Relaxed structures: BaCaBi

In BaCaBi, a fraction x of the Ca atoms was replaced by Sr. Every composition used one cell of 12 atoms with 4 of these sites, and the atoms and the lattice relaxed.

BaCaBi (P4/nmm), relaxed in r2SCAN (our DFT code):
{"group": "P4/nmm", "origin": 2, "cell": {"a": 5.065, "c": 9.219}, "sites": [["Ba", "2c", 0.25, 0.25, 0.6442], ["Bi", "2c", 0.25, 0.25, 0.2372], ["Ca", "2a", 0.25, 0.75, 0]]}

BaCaBi (P4/nmm), relaxed in vdW-DF2 (VASP):
{"group": "P4/nmm", "origin": 2, "cell": {"a": 5.18, "c": 9.415}, "sites": [["Ba", "2c", 0.25, 0.25, 0.6515], ["Bi", "2c", 0.25, 0.25, 0.2393], ["Ca", "2a", 0.25, 0.75, 0]]}

BaCaBi (P4/nmm), relaxed in LDA (VASP):
{"group": "P4/nmm", "origin": 2, "cell": {"a": 4.949, "c": 8.854}, "sites": [["Ba", "2c", 0.25, 0.25, 0.6393], ["Bi", "2c", 0.25, 0.25, 0.235], ["Ca", "2a", 0.25, 0.75, 0]]}

BaCaBi (P4/nmm), relaxed in r2SCAN+rVV10 (our DFT code):
{"group": "P4/nmm", "origin": 2, "cell": {"a": 5.032, "c": 9.113}, "sites": [["Ba", "2c", 0.25, 0.25, 0.6401], ["Bi", "2c", 0.25, 0.25, 0.2365], ["Ca", "2a", 0.25, 0.75, 0]]}

Ba4SrCa3Bi4 (I-42m), relaxed in PBEsol (our DFT code):
{"group": "I-42m", "cell": {"a": 7.135, "c": 18.149}, "sites": [["Ba", "8i", 0.2496, 0.2496, 0.3206], ["Bi", "8i", 0.2447, 0.2447, 0.6206], ["Ca", "2b", 0, 0, 0.5], ["Ca", "4c", 0, 0.5, 0], ["Sr", "2a", 0, 0, 0]]}

Ba4SrCa3Bi4 (I-42m), relaxed in HSE06 (our DFT code):
{"group": "I-42m", "cell": {"a": 7.231, "c": 18.69}, "sites": [["Ba", "8i", 0.2464, 0.2464, 0.3232], ["Bi", "8i", 0.2478, 0.2478, 0.6217], ["Ca", "2b", 0, 0, 0.5], ["Ca", "4c", 0, 0.5, 0], ["Sr", "2a", 0, 0, 0]]}

Ba2SrCaBi2 (P-4m2), relaxed in r2SCAN (our DFT code):
{"group": "P-4m2", "cell": {"a": 5.14, "c": 9.372}, "sites": [["Ba", "2g", 0, 0.5, 0.3551], ["Bi", "2g", 0, 0.5, 0.7513], ["Ca", "1a", 0, 0, 0], ["Sr", "1b", 0.5, 0.5, 0]]}

Ba2SrCaBi2 (P-4m2), relaxed in PBEsol (our DFT code):
{"group": "P-4m2", "cell": {"a": 5.073, "c": 9.184}, "sites": [["Ba", "2g", 0, 0.5, 0.3568], ["Bi", "2g", 0, 0.5, 0.7516], ["Ca", "1a", 0, 0, 0], ["Sr", "1b", 0.5, 0.5, 0]]}

Ba2SrCaBi2 (P-4m2), relaxed in vdW-DF2 (VASP):
{"group": "P-4m2", "cell": {"a": 5.249, "c": 9.557}, "sites": [["Ba", "2g", 0, 0.5, 0.3505], ["Bi", "2g", 0, 0.5, 0.7465], ["Ca", "1a", 0, 0, 0], ["Sr", "1b", 0.5, 0.5, 0]]}

Ba2SrCaBi2 (P-4m2), relaxed in LDA (VASP):
{"group": "P-4m2", "cell": {"a": 5.008, "c": 9.048}, "sites": [["Ba", "2g", 0, 0.5, 0.3585], ["Bi", "2g", 0, 0.5, 0.7525], ["Ca", "1a", 0, 0, 0], ["Sr", "1b", 0.5, 0.5, 0]]}

Ba2SrCaBi2 (P-4m2), relaxed in r2SCAN+rVV10 (our DFT code):
{"group": "P-4m2", "cell": {"a": 5.101, "c": 9.313}, "sites": [["Ba", "2g", 0, 0.5, 0.3565], ["Bi", "2g", 0, 0.5, 0.7509], ["Ca", "1a", 0, 0, 0], ["Sr", "1b", 0.5, 0.5, 0]]}

Ba2SrCaBi2 (P-4m2), relaxed in HSE06 (our DFT code):
{"group": "P-4m2", "cell": {"a": 5.153, "c": 9.378}, "sites": [["Ba", "2g", 0, 0.5, 0.3546], ["Bi", "2g", 0, 0.5, 0.7513], ["Ca", "1a", 0, 0, 0], ["Sr", "1b", 0.5, 0.5, 0]]}

Ba4Sr3CaBi4 (I-42m), relaxed in PBEsol (our DFT code):
{"group": "I-42m", "cell": {"a": 7.201, "c": 18.554}, "sites": [["Ba", "8i", 0.2481, 0.2481, 0.6787], ["Bi", "8i", 0.2467, 0.2467, 0.3733], ["Ca", "2b", 0, 0, 0.5], ["Sr", "2a", 0, 0, 0], ["Sr", "4c", 0, 0.5, 0]]}

Ba4Sr3CaBi4 (I-42m), relaxed in HSE06 (our DFT code):
{"group": "I-42m", "cell": {"a": 7.325, "c": 18.895}, "sites": [["Ba", "8i", 0.2456, 0.2456, 0.6779], ["Bi", "8i", 0.2494, 0.2494, 0.3735], ["Ca", "2b", 0, 0, 0.5], ["Sr", "2a", 0, 0, 0], ["Sr", "4c", 0, 0.5, 0]]}

BaSrBi (P4/nmm), relaxed in r2SCAN (our DFT code):
{"group": "P4/nmm", "origin": 2, "cell": {"a": 5.2, "c": 9.498}, "sites": [["Ba", "2c", 0.25, 0.25, 0.6427], ["Bi", "2c", 0.25, 0.25, 0.2565], ["Sr", "2a", 0.25, 0.75, 0]]}

BaSrBi (P4/nmm), relaxed in PBEsol (our DFT code):
{"group": "P4/nmm", "origin": 2, "cell": {"a": 5.114, "c": 9.35}, "sites": [["Ba", "2c", 0.25, 0.25, 0.642], ["Bi", "2c", 0.25, 0.25, 0.2577], ["Sr", "2a", 0.25, 0.75, 0]]}

BaSrBi (P4/nmm), relaxed in vdW-DF2 (VASP):
{"group": "P4/nmm", "origin": 2, "cell": {"a": 5.31, "c": 9.692}, "sites": [["Ba", "2c", 0.25, 0.25, 0.6466], ["Bi", "2c", 0.25, 0.25, 0.2615], ["Sr", "2a", 0.25, 0.75, 0]]}

BaSrBi (P4/nmm), relaxed in r2SCAN+rVV10 (our DFT code):
{"group": "P4/nmm", "origin": 2, "cell": {"a": 5.155, "c": 9.446}, "sites": [["Ba", "2c", 0.25, 0.25, 0.6419], ["Bi", "2c", 0.25, 0.25, 0.257], ["Sr", "2a", 0.25, 0.75, 0]]}

BaSrBi (P4/nmm), relaxed in HSE06 (our DFT code):
{"group": "P4/nmm", "origin": 2, "cell": {"a": 5.21, "c": 9.492}, "sites": [["Ba", "2c", 0.25, 0.25, 0.6426], ["Bi", "2c", 0.25, 0.25, 0.2563], ["Sr", "2a", 0.25, 0.75, 0]]}

BaSrBi (P4/nmm), relaxed in LDA (SIESTA):
{"group": "P4/nmm", "origin": 2, "cell": {"a": 4.997, "c": 9.322}, "sites": [["Ba", "2c", 0.25, 0.25, 0.6439], ["Bi", "2c", 0.25, 0.25, 0.2613], ["Sr", "2a", 0.25, 0.75, 0]]}
